Relaxed structures: ScTiMn4

In ScTiMn4, every Mn atom was replaced by Fe, Co, Ni or Re. Each began in the structure of ScTiMn4, and the atoms and the lattice relaxed within its symmetry.

ScTiMn4 (F-43m), spin-polarized, relaxed in optB88-vdW (VASP):
{"group": "F-43m", "cell": {"a": 6.806}, "sites": [["Mn", "16e", 0.1246, 0.1246, 0.6246], ["Sc", "4a", 0, 0, 0], ["Ti", "4c", 0.25, 0.25, 0.25]]}

ScTiMn4 (F-43m), spin-polarized, relaxed in MS1 (VASP) (doubtful):
{"group": "F-43m", "cell": {"a": 6.861}, "sites": [["Mn", "16e", 0.1251, 0.1251, 0.6251], ["Sc", "4a", 0, 0, 0], ["Ti", "4c", 0.25, 0.25, 0.25]]}

ScTiFe4 (F-43m), spin-polarized, relaxed in PBEsol (our DFT code) (doubtful):
{"group": "F-43m", "cell": {"a": 6.752}, "sites": [["Fe", "16e", 0.1247, 0.1247, 0.6247], ["Sc", "4a", 0, 0, 0], ["Ti", "4c", 0.25, 0.25, 0.25]]}

ScTiFe4 (F-43m), spin-polarized, relaxed in optB88-vdW (VASP) (doubtful):
{"group": "F-43m", "cell": {"a": 6.818}, "sites": [["Fe", "16e", 0.1247, 0.1247, 0.6247], ["Sc", "4a", 0, 0, 0], ["Ti", "4c", 0.25, 0.25, 0.25]]}

ScTiFe4 (F-43m), spin-polarized, relaxed in r2SCAN+rVV10 (our DFT code) (doubtful):
{"group": "F-43m", "cell": {"a": 6.923}, "sites": [["Fe", "16e", 0.1251, 0.1251, 0.6251], ["Sc", "4a", 0, 0, 0], ["Ti", "4c", 0.25, 0.25, 0.25]]}

ScTiFe4 (F-43m), spin-polarized, relaxed in MS1 (VASP) (doubtful):
{"group": "F-43m", "cell": {"a": 6.879}, "sites": [["Fe", "16e", 0.1248, 0.1248, 0.6248], ["Sc", "4a", 0, 0, 0], ["Ti", "4c", 0.25, 0.25, 0.25]]}

ScTiCo4 (F-43m), relaxed in optB88-vdW (VASP):
{"group": "F-43m", "cell": {"a": 6.707}, "sites": [["Co", "16e", 0.1249, 0.1249, 0.6249], ["Sc", "4a", 0, 0, 0], ["Ti", "4c", 0.25, 0.25, 0.25]]}

ScTiCo4 (F-43m), relaxed in MS1 (VASP):
{"group": "F-43m", "cell": {"a": 6.674}, "sites": [["Co", "16e", 0.1247, 0.1247, 0.6247], ["Sc", "4a", 0, 0, 0], ["Ti", "4c", 0.25, 0.25, 0.25]]}

ScTiNi4 (F-43m), relaxed in optB88-vdW (VASP):
{"group": "F-43m", "cell": {"a": 6.79}, "sites": [["Ni", "16e", 0.1248, 0.1248, 0.6248], ["Sc", "4a", 0, 0, 0], ["Ti", "4c", 0.25, 0.25, 0.25]]}

ScTiNi4 (F-43m), relaxed in MS1 (VASP):
{"group": "F-43m", "cell": {"a": 6.742}, "sites": [["Ni", "16e", 0.1247, 0.1247, 0.6247], ["Sc", "4a", 0, 0, 0], ["Ti", "4c", 0.25, 0.25, 0.25]]}

ScTiRe4 (F-43m), relaxed in PBEsol (our DFT code):
{"group": "F-43m", "cell": {"a": 7.327}, "sites": [["Re", "16e", 0.1248, 0.1248, 0.6248], ["Sc", "4a", 0, 0, 0], ["Ti", "4c", 0.25, 0.25, 0.25]]}

ScTiRe4 (F-43m), relaxed in optB88-vdW (VASP):
{"group": "F-43m", "cell": {"a": 7.394}, "sites": [["Re", "16e", 0.1248, 0.1248, 0.6248], ["Sc", "4a", 0, 0, 0], ["Ti", "4c", 0.25, 0.25, 0.25]]}

ScTiRe4 (F-43m), relaxed in r2SCAN+rVV10 (our DFT code):
{"group": "F-43m", "cell": {"a": 7.346}, "sites": [["Re", "16e", 0.1248, 0.1248, 0.6248], ["Sc", "4a", 0, 0, 0], ["Ti", "4c", 0.25, 0.25, 0.25]]}

ScTiRe4 (F-43m), relaxed in MS1 (VASP):
{"group": "F-43m", "cell": {"a": 7.331}, "sites": [["Re", "16e", 0.1248, 0.1248, 0.6248], ["Sc", "4a", 0, 0, 0], ["Ti", "4c", 0.25, 0.25, 0.25]]}

ScTiRe4 (F-43m), held on the lattice of ScTiMn4, relaxed in r2SCAN (our DFT code):
{"group": "F-43m", "cell": {"a": 6.877}, "sites": [["Re", "16e", 0.1249, 0.1249, 0.6249], ["Sc", "4a", 0, 0, 0], ["Ti", "4c", 0.25, 0.25, 0.25]]}

ScTiRe4 (F-43m), held on the lattice of ScTiMn4, relaxed in PBEsol (our DFT code):
{"group": "F-43m", "cell": {"a": 6.747}, "sites": [["Re", "16e", 0.1249, 0.1249, 0.6249], ["Sc", "4a", 0, 0, 0], ["Ti", "4c", 0.25, 0.25, 0.25]]}

ScTiRe4 (F-43m), held on the lattice of ScTiMn4, relaxed in optB88-vdW (VASP):
{"group": "F-43m", "cell": {"a": 6.806}, "sites": [["Re", "16e", 0.1249, 0.1249, 0.6249], ["Sc", "4a", 0, 0, 0], ["Ti", "4c", 0.25, 0.25, 0.25]]}

ScTiRe4 (F-43m), held on the lattice of ScTiMn4, relaxed in r2SCAN+rVV10 (our DFT code):
{"group": "F-43m", "cell": {"a": 6.855}, "sites": [["Re", "16e", 0.1249, 0.1249, 0.6249], ["Sc", "4a", 0, 0, 0], ["Ti", "4c", 0.25, 0.25, 0.25]]}

ScTiRe4 (F-43m), held on the lattice of ScTiMn4, relaxed in MS1 (VASP):
{"group": "F-43m", "cell": {"a": 6.861}, "sites": [["Re", "16e", 0.1249, 0.1249, 0.6249], ["Sc", "4a", 0, 0, 0], ["Ti", "4c", 0.25, 0.25, 0.25]]}
